Relaxed structures: TiS

Films of TiS with (11-20) faces were cut to different thicknesses. Each has the bulk's composition, and bare surfaces. The in-plane lattice was held at the bulk's, and all atoms relaxed.

TiS (P-6m2), relaxed in PBE (GPAW):
{"group": "P-6m2", "cell": {"a": 3.268, "c": 3.221}, "sites": [["S", "1b", 0, 0, 0.5], ["Ti", "1e", "2/3", "1/3", 0]]}

The (11-20) surface of TiS (P-6m2), 4.9 Å film, relaxed in PBE (GPAW):
6
Lattice="3.221 0 0 0 5.6608 0 0 0 16.2671" pbc="T T F"
S 1.611 2.812 6.289
Ti 0 4.529 6.832
S 1.611 0.151 8.134
Ti 0 2.15 8.134
Ti 0 4.529 9.435
S 1.611 2.812 9.978

The (11-20) surface of TiS (P-6m2), 4.9 Å film, relaxed in LDA (CP2K):
6
Lattice="3.1548 0 0 0 5.5426 0 0 0 16.2671" pbc="T T F"
S 1.577 2.746 6.348
Ti 0 4.452 6.841
S 1.577 0.145 8.134
Ti 0 2.086 8.134
Ti 0 4.452 9.426
S 1.577 2.746 9.919

The (11-20) surface of TiS (P-6m2), 6.5 Å film, relaxed in PBE (GPAW):
8
Lattice="3.221 0 0 0 5.6608 0 0 0 17.9006" pbc="T T F"
S 1.611 2.837 6.297
Ti 0 4.516 6.898
S 1.611 0.101 8.143
Ti 0 1.98 8.096
S 1.611 2.931 9.757
Ti 0 4.811 9.805
Ti 0 1.686 11.003
S 1.611 0.007 11.604

The (11-20) surface of TiS (P-6m2), 6.5 Å film, relaxed in LDA (CP2K):
8
Lattice="3.1548 0 0 0 5.5426 0 0 0 17.9006" pbc="T T F"
S 1.577 2.764 6.384
Ti 0 4.455 6.887
Ti 0 1.936 8.11
S 1.577 0.083 8.177
S 1.577 2.854 9.723
Ti 0 4.708 9.791
Ti 0 1.683 11.014
S 1.577 5.535 11.516

The (11-20) surface of TiS (P-6m2), 8.2 Å film, relaxed in PBE (GPAW):
10
Lattice="3.221 0 0 0 5.6608 0 0 0 19.5342" pbc="T T F"
S 1.611 2.794 6.311
Ti 0 4.488 6.86
S 1.611 0.096 8.126
Ti 0 2.002 8.118
S 1.611 2.883 9.767
Ti 0 4.774 9.767
S 1.611 0.096 11.408
Ti 0 2.002 11.416
Ti 0 4.488 12.674
S 1.611 2.794 13.223

The (11-20) surface of TiS (P-6m2), 8.2 Å film, relaxed in LDA (CP2K):
10
Lattice="3.1548 0 0 0 5.5426 0 0 0 19.5342" pbc="T T F"
S 1.577 2.732 6.427
Ti 0 4.434 6.879
S 1.577 0.081 8.175
Ti 0 1.941 8.159
S 1.577 2.82 9.767
Ti 0 4.669 9.767
S 1.577 0.081 11.359
Ti 0 1.941 11.375
Ti 0 4.434 12.655
S 1.577 2.732 13.107

The (11-20) surface of TiS (P-6m2), 9.8 Å film, relaxed in PBE (GPAW):
12
Lattice="3.221 0 0 0 5.6608 0 0 0 21.1677" pbc="T T F"
S 1.611 2.785 6.302
Ti 0 4.482 6.844
S 1.611 0.086 8.119
Ti 0 1.988 8.106
S 1.611 2.877 9.774
Ti 0 4.766 9.764
S 1.611 0.046 11.394
Ti 0 1.936 11.404
S 1.611 2.916 13.049
Ti 0 4.818 13.062
Ti 0 1.651 14.324
S 1.611 5.615 14.866

The (11-20) surface of TiS (P-6m2), 9.8 Å film, relaxed in LDA (CP2K):
12
Lattice="3.1548 0 0 0 5.5426 0 0 0 21.1677" pbc="T T F"
S 1.577 2.724 6.437
Ti 0 4.434 6.868
S 1.577 0.066 8.19
Ti 0 1.929 8.159
S 1.577 2.813 9.783
Ti 0 4.663 9.791
S 1.577 0.041 11.384
Ti 0 1.891 11.376
S 1.577 2.837 12.978
Ti 0 4.7 13.008
Ti 0 1.662 14.299
S 1.577 5.495 14.731
